Relaxed structures: Zn2PBr

In a sheet of Zn2PBr, every Zn atom was replaced by Mg or Hg. Each began in the structure of Zn2PBr, and the atoms and the in-plane lattice relaxed within its symmetry.

A sheet of Zn2PBr, relaxed in PBEsol (GPAW):
4
Lattice="3.9577 0 0 -1.9789 3.4275 0 0 0 16.6311" pbc="T T F"
Br 0 2.285 6.507
Zn 1.979 1.143 7.787
P 1.979 1.143 10.034
Zn 0 0 10.086

A sheet of Mg2PBr, relaxed in PBEsol (GPAW):
4
Lattice="4.2284 0 0 -2.1142 3.6619 0 0 0 16.6011" pbc="T T F"
Br 0 2.441 6.418
Mg 2.114 1.221 7.682
P 2.114 1.221 10.064
Mg 0 0 10.267

A sheet of Hg2PBr, relaxed in PBEsol (GPAW):
4
Lattice="4.308 0 0 -2.154 3.7308 0 0 0 17.0578" pbc="T T F"
Br 0 2.487 6.57
Hg 2.154 1.244 7.979
P 2.154 1.244 10.423
Hg 0 0 10.528
